Relaxed structures: Rh4As4Se3S

In Rh4As4Se3S, every Se atom was replaced by O or Te. Each began in the structure of Rh4As4Se3S, and the atoms and the lattice relaxed within its symmetry.

Rh4As4Se3S (Cm), relaxed in r2SCAN+D3(BJ)-ATM:
{"group": "Cm", "cell": {"a": 9.691, "b": 7.43, "c": 7.621, "beta": 129.02}, "sites": [["As", "2a", 0.4571, 0.5, 0.8721], ["As", "2a", 0.4666, 0, 0.8854], ["As", "4b", 0.1669, 0.2491, 0.3745], ["Rh", "2a", 0.3697, 0.5, 0.4941], ["Rh", "2a", 0.3733, 0, 0.5053], ["Rh", "4b", 0.3798, 0.2528, 0.0041], ["S", "2a", 0.2799, 0.5, 0.1189], ["Se", "2a", 0.2825, 0, 0.1218], ["Se", "4b", 0.0883, 0.2499, 0.6215]]}

Rh4As4Se3S (Cm), relaxed in HSE06:
{"group": "Cm", "cell": {"a": 9.621, "b": 7.445, "c": 7.584, "beta": 128.91}, "sites": [["As", "2a", 0.457, 0.5, 0.8728], ["As", "2a", 0.4668, 0, 0.8864], ["As", "4b", 0.1677, 0.2492, 0.3752], ["Rh", "2a", 0.3707, 0.5, 0.4941], ["Rh", "2a", 0.3743, 0, 0.5052], ["Rh", "4b", 0.3787, 0.2527, 0.0041], ["S", "2a", 0.2795, 0.5, 0.118], ["Se", "2a", 0.2823, 0, 0.1212], ["Se", "4b", 0.0878, 0.2499, 0.6208]]}

Rh4As4Se3S (Cm), relaxed in HISS:
{"group": "Cm", "cell": {"a": 9.603, "b": 7.422, "c": 7.572, "beta": 128.93}, "sites": [["As", "2a", 0.4586, 0.5, 0.8743], ["As", "2a", 0.4682, 0, 0.8875], ["As", "4b", 0.1675, 0.2491, 0.3765], ["Rh", "2a", 0.3707, 0.5, 0.4943], ["Rh", "2a", 0.3743, 0, 0.505], ["Rh", "4b", 0.3787, 0.2526, 0.004], ["S", "2a", 0.2776, 0.5, 0.1166], ["Se", "2a", 0.2809, 0, 0.1201], ["Se", "4b", 0.0881, 0.2498, 0.6196]]}

Rh4As4SO3 (Cm), relaxed in PBEsol:
{"group": "Cm", "cell": {"a": 8.971, "b": 6.941, "c": 7.051, "beta": 128.67}, "sites": [["As", "2a", 0.0829, 0.5, 0.0926], ["As", "2a", 0.0906, 0, 0.1319], ["As", "4b", 0.2625, 0.2538, 0.6007], ["O", "2a", 0.1473, 0.5, 0.8944], ["O", "4b", 0.4981, 0.2457, 0.3971], ["Rh", "2a", 0.3753, 0.5, 0.4885], ["Rh", "2a", 0.385, 0, 0.5142], ["Rh", "4b", 0.3706, 0.2497, 0.0039], ["S", "2a", 0.1574, 0, 0.877]]}

Rh4As4SO3 (Cm), relaxed in r2SCAN+D3(BJ)-ATM:
{"group": "Cm", "cell": {"a": 9.026, "b": 6.956, "c": 7.09, "beta": 128.79}, "sites": [["As", "2a", 0.0835, 0.5, 0.0913], ["As", "2a", 0.0906, 0, 0.1298], ["As", "4b", 0.2602, 0.2541, 0.5989], ["O", "2a", 0.1465, 0.5, 0.8965], ["O", "4b", 0.0012, 0.2545, 0.4], ["Rh", "2a", 0.3733, 0.5, 0.4883], ["Rh", "2a", 0.3826, 0, 0.5135], ["Rh", "4b", 0.3722, 0.2496, 0.0032], ["S", "2a", 0.1573, 0, 0.8785]]}

Rh4As4SO3 (Cm), relaxed in HSE06:
{"group": "Cm", "cell": {"a": 9.026, "b": 6.954, "c": 7.076, "beta": 128.91}, "sites": [["As", "2a", 0.0817, 0.5, 0.0903], ["As", "2a", 0.0904, 0, 0.1288], ["As", "4b", 0.2599, 0.2538, 0.598], ["O", "2a", 0.1455, 0.5, 0.8976], ["O", "4b", 0.0023, 0.2537, 0.4004], ["Rh", "2a", 0.3734, 0.5, 0.4878], ["Rh", "2a", 0.3837, 0, 0.5143], ["Rh", "4b", 0.3719, 0.2501, 0.0036], ["S", "2a", 0.1579, 0, 0.8791]]}

Rh4As4SO3 (Cm), relaxed in HISS:
{"group": "Cm", "cell": {"a": 8.969, "b": 6.942, "c": 7.039, "beta": 128.74}, "sites": [["As", "2a", 0.081, 0.5, 0.0896], ["As", "2a", 0.0905, 0, 0.1281], ["As", "4b", 0.2595, 0.254, 0.5972], ["O", "2a", 0.1463, 0.5, 0.8985], ["O", "4b", 0.0028, 0.2533, 0.4017], ["Rh", "2a", 0.3733, 0.5, 0.4866], ["Rh", "2a", 0.3847, 0, 0.5138], ["Rh", "4b", 0.3714, 0.2509, 0.0039], ["S", "2a", 0.1577, 0, 0.8796]]}

Rh4As4Te3S (Cm), relaxed in PBEsol:
{"group": "Cm", "cell": {"a": 9.909, "b": 7.661, "c": 7.773, "beta": 128.5}, "sites": [["As", "2a", 0.4452, 0.5, 0.8587], ["As", "2a", 0.4671, 0, 0.891], ["As", "4b", 0.1679, 0.2493, 0.3651], ["Rh", "2a", 0.364, 0.5, 0.4855], ["Rh", "2a", 0.3706, 0, 0.5134], ["Rh", "4b", 0.3849, 0.2561, 0.0086], ["S", "2a", 0.2857, 0.5, 0.1219], ["Te", "2a", 0.2877, 0, 0.1268], ["Te", "4b", 0.0864, 0.2497, 0.6267]]}

Rh4As4Te3S (Cm), relaxed in r2SCAN+D3(BJ)-ATM:
{"group": "Cm", "cell": {"a": 9.992, "b": 7.669, "c": 7.831, "beta": 128.73}, "sites": [["As", "2a", 0.4478, 0.5, 0.8614], ["As", "2a", 0.4686, 0, 0.8911], ["As", "4b", 0.1673, 0.249, 0.367], ["Rh", "2a", 0.3636, 0.5, 0.4876], ["Rh", "2a", 0.3709, 0, 0.5122], ["Rh", "4b", 0.3857, 0.2548, 0.0076], ["S", "2a", 0.2819, 0.5, 0.1206], ["Te", "2a", 0.2869, 0, 0.1257], ["Te", "4b", 0.0866, 0.2491, 0.625]]}

Rh4As4Te3S (Cm), relaxed in HSE06:
{"group": "Cm", "cell": {"a": 9.915, "b": 7.682, "c": 7.789, "beta": 128.6}, "sites": [["As", "2a", 0.4479, 0.5, 0.8619], ["As", "2a", 0.4692, 0, 0.8924], ["As", "4b", 0.1684, 0.249, 0.3679], ["Rh", "2a", 0.3641, 0.5, 0.4872], ["Rh", "2a", 0.3714, 0, 0.512], ["Rh", "4b", 0.3849, 0.2551, 0.0078], ["S", "2a", 0.2811, 0.5, 0.119], ["Te", "2a", 0.2869, 0, 0.1254], ["Te", "4b", 0.086, 0.2491, 0.6244]]}

Rh4As4Te3S (Cm), relaxed in HISS:
{"group": "Cm", "cell": {"a": 9.893, "b": 7.663, "c": 7.778, "beta": 128.64}, "sites": [["As", "2a", 0.4495, 0.5, 0.8634], ["As", "2a", 0.471, 0, 0.8938], ["As", "4b", 0.1682, 0.2487, 0.3691], ["Rh", "2a", 0.3639, 0.5, 0.4875], ["Rh", "2a", 0.3717, 0, 0.5115], ["Rh", "4b", 0.3848, 0.2549, 0.0075], ["S", "2a", 0.2785, 0.5, 0.1174], ["Te", "2a", 0.286, 0, 0.1246], ["Te", "4b", 0.0862, 0.2489, 0.6232]]}

Rh4As4Te3S (Cm), held on the lattice of Rh4As4Se3S, relaxed in r2SCAN:
{"group": "Cm", "cell": {"a": 9.724, "b": 7.454, "c": 7.645, "beta": 129.05}, "sites": [["As", "2a", 0.4467, 0.5, 0.858], ["As", "2a", 0.4698, 0, 0.8925], ["As", "4b", 0.1668, 0.2488, 0.3671], ["Rh", "2a", 0.3635, 0.5, 0.485], ["Rh", "2a", 0.3708, 0, 0.5141], ["Rh", "4b", 0.3849, 0.2562, 0.0081], ["S", "2a", 0.2833, 0.5, 0.1205], ["Te", "2a", 0.2868, 0, 0.1272], ["Te", "4b", 0.0873, 0.2493, 0.6251]]}

Rh4As4Te3S (Cm), held on the lattice of Rh4As4Se3S, relaxed in PBEsol:
{"group": "Cm", "cell": {"a": 9.6, "b": 7.436, "c": 7.568, "beta": 128.82}, "sites": [["As", "2a", 0.4439, 0.5, 0.8548], ["As", "2a", 0.4691, 0, 0.8934], ["As", "4b", 0.1675, 0.2492, 0.3654], ["Rh", "2a", 0.3639, 0.5, 0.4827], ["Rh", "2a", 0.3704, 0, 0.5155], ["Rh", "4b", 0.3842, 0.2573, 0.0091], ["S", "2a", 0.2866, 0.5, 0.1214], ["Te", "2a", 0.2875, 0, 0.1284], ["Te", "4b", 0.0871, 0.2498, 0.6264]]}

Rh4As4Te3S (Cm), held on the lattice of Rh4As4Se3S, relaxed in r2SCAN+D3(BJ)-ATM:
{"group": "Cm", "cell": {"a": 9.691, "b": 7.43, "c": 7.621, "beta": 129.02}, "sites": [["As", "2a", 0.4466, 0.5, 0.8575], ["As", "2a", 0.4699, 0, 0.8927], ["As", "4b", 0.1668, 0.2488, 0.3669], ["Rh", "2a", 0.3635, 0.5, 0.4846], ["Rh", "2a", 0.3708, 0, 0.5144], ["Rh", "4b", 0.3848, 0.2563, 0.0082], ["S", "2a", 0.2835, 0.5, 0.1205], ["Te", "2a", 0.2867, 0, 0.1274], ["Te", "4b", 0.0874, 0.2493, 0.6253]]}

Rh4As4Te3S (Cm), held on the lattice of Rh4As4Se3S, relaxed in HSE06:
{"group": "Cm", "cell": {"a": 9.624, "b": 7.442, "c": 7.585, "beta": 128.92}, "sites": [["As", "2a", 0.4463, 0.5, 0.8577], ["As", "2a", 0.4701, 0, 0.8937], ["As", "4b", 0.1677, 0.2488, 0.3675], ["Rh", "2a", 0.3638, 0.5, 0.4843], ["Rh", "2a", 0.3713, 0, 0.5142], ["Rh", "4b", 0.3842, 0.2566, 0.0084], ["S", "2a", 0.2831, 0.5, 0.1194], ["Te", "2a", 0.2869, 0, 0.1273], ["Te", "4b", 0.0868, 0.2493, 0.6249]]}

Rh4As4Te3S (Cm), held on the lattice of Rh4As4Se3S, relaxed in HISS:
{"group": "Cm", "cell": {"a": 9.603, "b": 7.422, "c": 7.571, "beta": 128.93}, "sites": [["As", "2a", 0.4478, 0.5, 0.8592], ["As", "2a", 0.4712, 0, 0.8945], ["As", "4b", 0.1676, 0.2486, 0.3686], ["Rh", "2a", 0.3637, 0.5, 0.4846], ["Rh", "2a", 0.3716, 0, 0.5138], ["Rh", "4b", 0.3841, 0.2565, 0.0081], ["S", "2a", 0.2812, 0.5, 0.1181], ["Te", "2a", 0.2862, 0, 0.1265], ["Te", "4b", 0.0869, 0.2491, 0.6239]]}
